HgLu2O4 (I4/mmm)

This crystal was derived from MgLu2O4 (I4/mmm; itself made from MgLa2O4 by substitution) by replacing Mg by Hg.

Method
We optimised the atoms and lattice with plane-wave PBEsol in VASP, keeping the symmetry. For comparison we relaxed it with the machine-learned potential MACE-MPA-0.

Computing times, on virtual CPUs of a shared server
Method | k-points | One run
PBEsol (VASP) | 9×9×9 | 2.1 min on 2 CPUs
MACE-MPA-0 | n/a | under 1 s on 1 CPU
One run is the wall time to compute the 7-atom cell from scratch, at fixed geometry with those k-points, plus any analysis of its bands, orbitals and charges, which differs between methods.

A machine-learned potential finds that this structure, once disturbed, distorts and gains at least 778 meV per atom. The density of states is a broadened average over interpolated bands, and can be 20% or more from the value at the Fermi level itself.

Properties
Property | PBEsol | MACE-MPA-0
Formation energy (eV/atom) | −1.798 | −1.951
Volume per atom (Å³) | 15.11 | 15.40
Density of states at E_F (states/eV per atom) | 0.08 | n/a

It has no band gap in PBEsol.

Stability
At 0 K, MACE-MPA-0 finds it unstable, with imaginary vibration at the zone centre (down to 235i cm⁻¹).

Structure
The crystal is tetragonal, I4/mmm (No. 139), with a = 4.234 Å, c = 11.796 Å. Its sites are O 4c (0, 1/2, 0), 4e (0, 0, 0.2021); Hg 2a (0, 0, 0); Lu 4e (0, 0, 0.3678).